Relaxed structures: Nb14B13S

A second S atom was put on B sites at different distances from the first, in S-doped NbB. All runs used one cell of 28 atoms, in which the atoms and the lattice relaxed.

Nb14B13S (C2), relaxed in r2SCAN:
{"group": "C2", "cell": {"a": 11.82, "b": 8.765, "c": 7.359, "beta": 121.43}, "sites": [["B", "2a", 0, 0.9414, 0], ["B", "4c", 0.0704, 0.5591, 0.356], ["B", "4c", 0.0705, 0.4427, 0.8557], ["B", "4c", 0.1441, 0.0582, 0.2154], ["B", "4c", 0.1584, 0.9277, 0.7378], ["B", "4c", 0.2116, 0.5576, 0.0675], ["B", "4c", 0.2137, 0.4428, 0.5699], ["Nb", "2a", 0, 0.6462, 0], ["Nb", "2b", 0, 0.3604, 0.5], ["Nb", "4c", 0.0711, 0.8561, 0.3576], ["Nb", "4c", 0.0736, 0.1455, 0.8641], ["Nb", "4c", 0.141, 0.3541, 0.213], ["Nb", "4c", 0.1429, 0.6453, 0.7139], ["Nb", "4c", 0.215, 0.855, 0.0749], ["Nb", "4c", 0.2189, 0.1467, 0.5744], ["S", "2b", 0, 0.0708, 0.5]]}

Nb14B13S (C2), relaxed in PBEsol:
{"group": "C2", "cell": {"a": 11.745, "b": 8.71, "c": 7.312, "beta": 121.36}, "sites": [["B", "2a", 0, 0.9412, 0], ["B", "4c", 0.0704, 0.5594, 0.356], ["B", "4c", 0.0707, 0.4423, 0.8559], ["B", "4c", 0.1441, 0.0583, 0.2154], ["B", "4c", 0.1573, 0.9282, 0.7361], ["B", "4c", 0.2117, 0.558, 0.0677], ["B", "4c", 0.2137, 0.4424, 0.5698], ["Nb", "2a", 0, 0.6463, 0], ["Nb", "2b", 0, 0.3599, 0.5], ["Nb", "4c", 0.071, 0.856, 0.3578], ["Nb", "4c", 0.0735, 0.1456, 0.8637], ["Nb", "4c", 0.1411, 0.354, 0.213], ["Nb", "4c", 0.143, 0.6454, 0.7139], ["Nb", "4c", 0.2149, 0.8549, 0.0746], ["Nb", "4c", 0.2186, 0.1467, 0.5743], ["S", "2b", 0, 0.0704, 0.5]]}

Nb7B6S (P-1), close pair, relaxed in r2SCAN:
{"group": "P-1", "cell": {"a": 7.376, "b": 7.412, "c": 7.418, "alpha": 66.23, "beta": 72.49, "gamma": 65.71}, "sites": [["B", "2i", 0.0574, 0.7484, 0.9416], ["B", "2i", 0.0808, 0.5386, 0.2014], ["B", "2i", 0.1947, 0.045, 0.0802], ["B", "2i", 0.1948, 0.8556, 0.3317], ["B", "2i", 0.3411, 0.3268, 0.227], ["B", "2i", 0.3673, 0.1101, 0.4885], ["Nb", "2i", 0.0664, 0.1852, 0.3598], ["Nb", "2i", 0.0783, 0.1043, 0.7838], ["Nb", "2i", 0.2076, 0.4704, 0.496], ["Nb", "2i", 0.2108, 0.3944, 0.9331], ["Nb", "2i", 0.3508, 0.6839, 0.0548], ["Nb", "2i", 0.3544, 0.7582, 0.6357], ["Nb", "2i", 0.498, 0.9831, 0.2075], ["S", "2i", 0.485, 0.6383, 0.3301]]}

Nb7B6S (P-1), close pair, relaxed in PBEsol:
{"group": "P-1", "cell": {"a": 7.326, "b": 7.355, "c": 7.365, "alpha": 66.28, "beta": 72.63, "gamma": 65.77}, "sites": [["B", "2i", 0.0578, 0.7486, 0.9411], ["B", "2i", 0.0807, 0.5386, 0.2018], ["B", "2i", 0.1954, 0.0441, 0.0805], ["B", "2i", 0.1961, 0.8535, 0.333], ["B", "2i", 0.3413, 0.3267, 0.2272], ["B", "2i", 0.3676, 0.1096, 0.4884], ["Nb", "2i", 0.0666, 0.1847, 0.3601], ["Nb", "2i", 0.0783, 0.1045, 0.7836], ["Nb", "2i", 0.2092, 0.4704, 0.4968], ["Nb", "2i", 0.2113, 0.3941, 0.933], ["Nb", "2i", 0.3515, 0.684, 0.0557], ["Nb", "2i", 0.3544, 0.7566, 0.6357], ["Nb", "2i", 0.4984, 0.982, 0.2072], ["S", "2i", 0.487, 0.6359, 0.3317]]}

Nb7B6S (C2), middle pair, relaxed in r2SCAN:
{"group": "C2", "cell": {"a": 11.907, "b": 8.792, "c": 7.41, "beta": 121.21}, "sites": [["B", "2a", 0, 0.9146, 0], ["B", "2b", 0, 0.7612, 0.5], ["B", "4c", 0.0702, 0.4155, 0.8549], ["B", "4c", 0.072, 0.3001, 0.3568], ["B", "4c", 0.1435, 0.7997, 0.2158], ["B", "4c", 0.1986, 0.2853, 0.0466], ["B", "4c", 0.2119, 0.4165, 0.569], ["Nb", "2a", 0, 0.2108, 0], ["Nb", "2b", 0, 0.4987, 0.5], ["Nb", "4c", 0.0725, 0.7143, 0.8579], ["Nb", "4c", 0.0754, 0.0055, 0.3495], ["Nb", "4c", 0.1378, 0.5043, 0.2112], ["Nb", "4c", 0.1423, 0.2182, 0.7109], ["Nb", "4c", 0.2144, 0.7142, 0.5738], ["Nb", "4c", 0.2159, 0.0021, 0.0788], ["S", "4c", 0.1437, 0.9317, 0.7152]]}

Nb7B6S (C2), middle pair, relaxed in PBEsol:
{"group": "C2", "cell": {"a": 11.821, "b": 8.733, "c": 7.355, "beta": 121.1}, "sites": [["B", "2a", 0, 0.9148, 0], ["B", "2b", 0, 0.7663, 0.5], ["B", "4c", 0.07, 0.4158, 0.8546], ["B", "4c", 0.0719, 0.2997, 0.3567], ["B", "4c", 0.1434, 0.7993, 0.2158], ["B", "4c", 0.1997, 0.286, 0.0483], ["B", "4c", 0.2121, 0.4166, 0.5693], ["Nb", "2a", 0, 0.2108, 0], ["Nb", "2b", 0, 0.4997, 0.5], ["Nb", "4c", 0.0727, 0.7141, 0.8582], ["Nb", "4c", 0.0744, 0.0048, 0.3508], ["Nb", "4c", 0.1383, 0.5044, 0.2113], ["Nb", "4c", 0.1422, 0.2175, 0.7108], ["Nb", "4c", 0.2145, 0.7139, 0.5738], ["Nb", "4c", 0.216, 0.0023, 0.0784], ["S", "4c", 0.1445, 0.9299, 0.7164]]}

Nb7B6S (P-1), far pair, relaxed in r2SCAN:
{"group": "P-1", "cell": {"a": 7.384, "b": 7.389, "c": 7.396, "alpha": 65.89, "beta": 65.81, "gamma": 72.72}, "sites": [["B", "2i", 0.0516, 0.9106, 0.7772], ["B", "2i", 0.2048, 0.0889, 0.0292], ["B", "2i", 0.2314, 0.3457, 0.8166], ["B", "2i", 0.3743, 0.4874, 0.1042], ["B", "2i", 0.3788, 0.2319, 0.2934], ["B", "2i", 0.4876, 0.3691, 0.6062], ["Nb", "2i", 0.0729, 0.3662, 0.1677], ["Nb", "2i", 0.0755, 0.7854, 0.1036], ["Nb", "2i", 0.2204, 0.936, 0.3897], ["Nb", "2i", 0.2228, 0.5021, 0.4593], ["Nb", "2i", 0.3506, 0.6443, 0.7509], ["Nb", "2i", 0.3555, 0.0695, 0.6767], ["Nb", "2i", 0.4956, 0.7879, 0.04], ["S", "2i", 0.0725, 0.2151, 0.5329]]}

Nb7B6S (P-1), far pair, relaxed in PBEsol:
{"group": "P-1", "cell": {"a": 7.336, "b": 7.341, "c": 7.344, "alpha": 65.86, "beta": 65.8, "gamma": 72.82}, "sites": [["B", "2i", 0.0529, 0.9131, 0.7747], ["B", "2i", 0.2048, 0.0884, 0.0297], ["B", "2i", 0.231, 0.3454, 0.8172], ["B", "2i", 0.3738, 0.4878, 0.1042], ["B", "2i", 0.3766, 0.2308, 0.2958], ["B", "2i", 0.4878, 0.3689, 0.6062], ["Nb", "2i", 0.0726, 0.3658, 0.1687], ["Nb", "2i", 0.0755, 0.7852, 0.1039], ["Nb", "2i", 0.2204, 0.9349, 0.39], ["Nb", "2i", 0.2214, 0.5019, 0.4599], ["Nb", "2i", 0.3509, 0.6443, 0.751], ["Nb", "2i", 0.3557, 0.0692, 0.6768], ["Nb", "2i", 0.4956, 0.788, 0.0397], ["S", "2i", 0.073, 0.214, 0.5331]]}
